Relaxed structures: BeHg2Te3

In BeHg2Te3, every Hg atom was replaced by Mg, Zn or Cd. Each began in the structure of BeHg2Te3, and the atoms and the lattice relaxed within its symmetry.

BeHg2Te3 (Cmc21), relaxed in PBEsol (VASP):
{"group": "Cmc2_1", "cell": {"a": 13.078, "b": 7.573, "c": 7.174}, "sites": [["Be", "4a", 0, 0.3462, 0.0058], ["Hg", "8b", 0.1594, 0.1703, 0.5011], ["Te", "4a", 0, 0.3684, 0.6622], ["Te", "8b", 0.1502, 0.1864, 0.1098]]}

BeHg2Te3 (Cmc21), relaxed in LDA (GPAW):
{"group": "Cmc2_1", "cell": {"a": 12.913, "b": 7.478, "c": 7.088}, "sites": [["Be", "4a", 0, 0.3461, 0.0054], ["Hg", "8b", 0.1597, 0.1704, 0.5012], ["Te", "4a", 0, 0.3681, 0.6618], ["Te", "8b", 0.1503, 0.186, 0.1101]]}

BeMg2Te3 (Cmc21), relaxed in PBEsol (VASP):
{"group": "Cmc2_1", "cell": {"a": 13.118, "b": 7.571, "c": 7.052}, "sites": [["Be", "4a", 0, 0.3458, 0.9961], ["Mg", "8b", 0.162, 0.1693, 0.4949], ["Te", "4a", 0, 0.3638, 0.3452], ["Te", "8b", 0.151, 0.1853, 0.8896]]}

BeMg2Te3 (Cmc21), relaxed in LDA (GPAW):
{"group": "Cmc2_1", "cell": {"a": 12.967, "b": 7.483, "c": 6.98}, "sites": [["Be", "4a", 0, 0.3459, 0.9963], ["Mg", "8b", 0.162, 0.1691, 0.4951], ["Te", "4a", 0, 0.3634, 0.3454], ["Te", "8b", 0.1511, 0.1854, 0.8892]]}

BeZn2Te3 (Cmc21), relaxed in r2SCAN (VASP):
{"group": "Cmc2_1", "cell": {"a": 12.601, "b": 7.277, "c": 6.923}, "sites": [["Be", "4a", 0, 0.3395, 0.0042], ["Te", "4a", 0, 0.351, 0.6456], ["Te", "8b", 0.158, 0.1762, 0.1193], ["Zn", "8b", 0.1634, 0.1692, 0.5006]]}

BeZn2Te3 (Cmc21), relaxed in PBEsol (VASP):
{"group": "Cmc2_1", "cell": {"a": 12.499, "b": 7.222, "c": 6.865}, "sites": [["Be", "4a", 0, 0.3399, 0.0034], ["Te", "4a", 0, 0.3516, 0.6458], ["Te", "8b", 0.1576, 0.1767, 0.119], ["Zn", "8b", 0.1635, 0.169, 0.5012]]}

BeZn2Te3 (Cmc21), relaxed in LDA (GPAW):
{"group": "Cmc2_1", "cell": {"a": 12.327, "b": 7.121, "c": 6.778}, "sites": [["Be", "4a", 0, 0.3395, 0.0032], ["Te", "4a", 0, 0.3505, 0.6448], ["Te", "8b", 0.1581, 0.1761, 0.1197], ["Zn", "8b", 0.1637, 0.1689, 0.5011]]}

BeCd2Te3 (Cmc21), relaxed in r2SCAN (VASP):
{"group": "Cmc2_1", "cell": {"a": 13.227, "b": 7.65, "c": 7.211}, "sites": [["Be", "4a", 0, 0.3457, 0.006], ["Cd", "8b", 0.1604, 0.1707, 0.502], ["Te", "4a", 0, 0.3668, 0.6599], ["Te", "8b", 0.1504, 0.1856, 0.1099]]}

BeCd2Te3 (Cmc21), relaxed in PBEsol (VASP):
{"group": "Cmc2_1", "cell": {"a": 13.088, "b": 7.573, "c": 7.142}, "sites": [["Be", "4a", 0, 0.3461, 0.0053], ["Cd", "8b", 0.1604, 0.1704, 0.5021], ["Te", "4a", 0, 0.3669, 0.6601], ["Te", "8b", 0.1503, 0.1859, 0.11]]}

BeCd2Te3 (Cmc21), relaxed in LDA (GPAW):
{"group": "Cmc2_1", "cell": {"a": 12.895, "b": 7.461, "c": 7.05}, "sites": [["Be", "4a", 0, 0.3457, 0.005], ["Cd", "8b", 0.1607, 0.1702, 0.5019], ["Te", "4a", 0, 0.3655, 0.6591], ["Te", "8b", 0.1509, 0.1852, 0.1109]]}

BeCd2Te3 (Cmc21), held on the lattice of BeHg2Te3, relaxed in r2SCAN (VASP):
{"group": "Cmc2_1", "cell": {"a": 13.208, "b": 7.645, "c": 7.242}, "sites": [["Be", "4a", 0, 0.3458, 0.0061], ["Cd", "8b", 0.1603, 0.1708, 0.5013], ["Te", "4a", 0, 0.3668, 0.6605], ["Te", "8b", 0.1504, 0.1855, 0.1103]]}

BeCd2Te3 (Cmc21), held on the lattice of BeHg2Te3, relaxed in PBEsol (VASP):
{"group": "Cmc2_1", "cell": {"a": 13.078, "b": 7.573, "c": 7.174}, "sites": [["Be", "4a", 0, 0.3462, 0.0054], ["Cd", "8b", 0.1603, 0.1705, 0.5015], ["Te", "4a", 0, 0.3668, 0.6606], ["Te", "8b", 0.1504, 0.1857, 0.1104]]}

BeCd2Te3 (Cmc21), held on the lattice of BeHg2Te3, relaxed in LDA (GPAW):
{"group": "Cmc2_1", "cell": {"a": 12.913, "b": 7.478, "c": 7.088}, "sites": [["Be", "4a", 0, 0.3457, 0.005], ["Cd", "8b", 0.1607, 0.1703, 0.5014], ["Te", "4a", 0, 0.3655, 0.6592], ["Te", "8b", 0.1509, 0.1849, 0.1113]]}
